Crystal record: YScV2Si4S4 (I4mm)

YScV2Si4S4 was derived from ScVSi2S2 (P4mm; itself made from ZrSiS by substitution) by replacing 50% of the Sc by Y in an ordered pattern.

The geometry is from PBEsol (GPAW, 500 eV cutoff) under symmetry constraints. Single-point runs followed with r2SCAN (VASP). Values from the machine-learned potential SevenNet-0 follow a separate relaxation.

Computing times, on virtual CPUs of a shared server
Method | k-points | One run
PBEsol (GPAW) | 7×7×7 | 2.3 min on 8 CPUs
r2SCAN (VASP) | 7×7×7 | not given
SevenNet-0 | n/a | under 1 s on 1 CPU
One run is the wall time to compute the 12-atom cell from scratch, at fixed geometry with those k-points, plus any analysis of its bands, orbitals and charges, which differs between methods.

The density of states is a broadened average over interpolated bands, and can be 20% or more from the value at the Fermi level itself. The formation energy's elemental references include the S8 molecule.

The crystal is tetragonal (I4mm). Its primitive cell in POSCAR format:
YScV2Si4S4
1.0
-3.4589 -3.4589 0
-3.4589 3.4589 0
0 -3.4589 -7.8243
Si S Y Sc V
4 4 1 1 2
Direct
0.2378 0.7597 0.0219
0.7403 0.2622 0.0219
0.7403 0.7597 0.0219
0.2378 0.2622 0.0219
0.8193 0.6807 0.3615
0.3163 0.1837 0.3674
0.7006 0.2994 0.5988
0.2006 0.7994 0.5988
0.6397 0.8603 0.7206
0.1397 0.3603 0.7205
0.8638 0.1362 0.2724
0.3638 0.6362 0.2724

At 0 K, SevenNet-0 finds it unstable, with imaginary vibration at the zone centre (down to 103i cm⁻¹). Its PBEsol energy of mixing from ScVSi2S2 and YVSi2S2 in the P4mm structure is +11 meV/atom.

Property | PBEsol | SevenNet-0 | r2SCAN
Formation energy (eV/atom) | −0.935 | −0.805 | n/a
Volume per atom (Å³) | 15.60 | 16.73 | n/a
Density of states within 0.4 eV of E_F (states/eV per atom) | 0.45 | n/a | 0.40

It has no band gap in PBEsol, and the states at the Fermi level are mainly V d.